Relaxed structures: TiSi4C5

A uniaxial stress strained TiSi4C5 along [1-100]. Positive strain is tensile. Indices refer to the conventional cell of the ordered crystal (R3m). The atoms and the rest of the lattice relaxed, so that the only stress is the imposed one.

TiSi4C5 (R3m), -1% uniaxial strain along [1-100], relaxed in r2SCAN (VASP):
{"group": "Cm", "cell": {"a": 5.359, "b": 3.132, "c": 13.002, "beta": 97.97}, "sites": [["C", "2a", 0.0029, 0, 0.0112], ["C", "2a", 0.0942, 0.5, 0.7876], ["C", "2a", 0.1341, 0, 0.4002], ["C", "2a", 0.3645, 0.5, 0.5952], ["C", "2a", 0.4039, 0, 0.2058], ["Si", "2a", 0.0465, 0.5, 0.6433], ["Si", "2a", 0.0853, 0, 0.2526], ["Si", "2a", 0.3158, 0.5, 0.4476], ["Si", "2a", 0.3528, 0, 0.0571], ["Ti", "2a", 0.4499, 0.5, 0.8495]]}

TiSi4C5 (R3m), -1% uniaxial strain along [1-100], relaxed in PBEsol (VASP):
{"group": "Cm", "cell": {"a": 5.356, "b": 3.131, "c": 12.984, "beta": 98.0}, "sites": [["C", "2a", 0.0024, 0, 0.0106], ["C", "2a", 0.0946, 0.5, 0.7885], ["C", "2a", 0.1342, 0, 0.4001], ["C", "2a", 0.3648, 0.5, 0.5956], ["C", "2a", 0.4039, 0, 0.2054], ["Si", "2a", 0.0466, 0.5, 0.6438], ["Si", "2a", 0.0852, 0, 0.2522], ["Si", "2a", 0.3158, 0.5, 0.4476], ["Si", "2a", 0.3524, 0, 0.0564], ["Ti", "2a", 0.4502, 0.5, 0.8497]]}

TiSi4C5 (R3m), +1% uniaxial strain along [1-100], relaxed in r2SCAN (VASP):
{"group": "Cm", "cell": {"a": 5.467, "b": 3.119, "c": 12.967, "beta": 98.02}, "sites": [["C", "2a", 0.0042, 0, 0.011], ["C", "2a", 0.0978, 0.5, 0.7883], ["C", "2a", 0.1328, 0, 0.4004], ["C", "2a", 0.3658, 0.5, 0.5957], ["C", "2a", 0.4, 0, 0.2058], ["Si", "2a", 0.0491, 0.5, 0.6436], ["Si", "2a", 0.083, 0, 0.2523], ["Si", "2a", 0.3159, 0.5, 0.4476], ["Si", "2a", 0.3517, 0, 0.0566], ["Ti", "2a", 0.4497, 0.5, 0.8488]]}

TiSi4C5 (R3m), +1% uniaxial strain along [1-100], relaxed in PBEsol (VASP):
{"group": "Cm", "cell": {"a": 5.464, "b": 3.117, "c": 12.944, "beta": 98.02}, "sites": [["C", "2a", 0.0042, 0, 0.0104], ["C", "2a", 0.0981, 0.5, 0.7893], ["C", "2a", 0.1327, 0, 0.4004], ["C", "2a", 0.3659, 0.5, 0.5961], ["C", "2a", 0.3997, 0, 0.2054], ["Si", "2a", 0.0494, 0.5, 0.6441], ["Si", "2a", 0.0828, 0, 0.2519], ["Si", "2a", 0.316, 0.5, 0.4476], ["Si", "2a", 0.3515, 0, 0.0558], ["Ti", "2a", 0.4497, 0.5, 0.849]]}

TiSi4C5 (R3m), +2% uniaxial strain along [1-100], relaxed in r2SCAN (VASP):
{"group": "Cm", "cell": {"a": 5.521, "b": 3.113, "c": 12.949, "beta": 98.08}, "sites": [["C", "2a", 0.0045, 0, 0.0109], ["C", "2a", 0.0996, 0.5, 0.7887], ["C", "2a", 0.1323, 0, 0.4005], ["C", "2a", 0.3665, 0.5, 0.5959], ["C", "2a", 0.3981, 0, 0.2057], ["Si", "2a", 0.0504, 0.5, 0.6437], ["Si", "2a", 0.0818, 0, 0.2522], ["Si", "2a", 0.316, 0.5, 0.4476], ["Si", "2a", 0.3511, 0, 0.0563], ["Ti", "2a", 0.4498, 0.5, 0.8485]]}

TiSi4C5 (R3m), +2% uniaxial strain along [1-100], relaxed in PBEsol (VASP):
{"group": "Cm", "cell": {"a": 5.518, "b": 3.111, "c": 12.923, "beta": 98.07}, "sites": [["C", "2a", 0.0045, 0, 0.0103], ["C", "2a", 0.1001, 0.5, 0.7896], ["C", "2a", 0.1321, 0, 0.4005], ["C", "2a", 0.3667, 0.5, 0.5964], ["C", "2a", 0.3977, 0, 0.2054], ["Si", "2a", 0.0508, 0.5, 0.6442], ["Si", "2a", 0.0816, 0, 0.2517], ["Si", "2a", 0.3161, 0.5, 0.4476], ["Si", "2a", 0.3507, 0, 0.0555], ["Ti", "2a", 0.4499, 0.5, 0.8487]]}

TiSi4C5 (R3m), +2% uniaxial strain along [1-100], other dimensions held, relaxed in r2SCAN (VASP):
{"group": "Cm", "cell": {"a": 5.521, "b": 3.125, "c": 12.99, "beta": 98.15}, "sites": [["C", "2a", 0.0037, 0, 0.0108], ["C", "2a", 0.0994, 0.5, 0.7886], ["C", "2a", 0.1325, 0, 0.4005], ["C", "2a", 0.3666, 0.5, 0.5959], ["C", "2a", 0.3985, 0, 0.2057], ["Si", "2a", 0.0504, 0.5, 0.6437], ["Si", "2a", 0.082, 0, 0.2523], ["Si", "2a", 0.3161, 0.5, 0.4476], ["Si", "2a", 0.3508, 0, 0.0564], ["Ti", "2a", 0.4502, 0.5, 0.8485]]}

TiSi4C5 (R3m), +2% uniaxial strain along [1-100], other dimensions held, relaxed in PBEsol (VASP):
{"group": "Cm", "cell": {"a": 5.518, "b": 3.124, "c": 12.969, "beta": 98.15}, "sites": [["C", "2a", 0.0035, 0, 0.0102], ["C", "2a", 0.1, 0.5, 0.7896], ["C", "2a", 0.1323, 0, 0.4005], ["C", "2a", 0.3668, 0.5, 0.5963], ["C", "2a", 0.398, 0, 0.2054], ["Si", "2a", 0.0508, 0.5, 0.6442], ["Si", "2a", 0.0817, 0, 0.2518], ["Si", "2a", 0.3161, 0.5, 0.4476], ["Si", "2a", 0.3503, 0, 0.0556], ["Ti", "2a", 0.4504, 0.5, 0.8487]]}
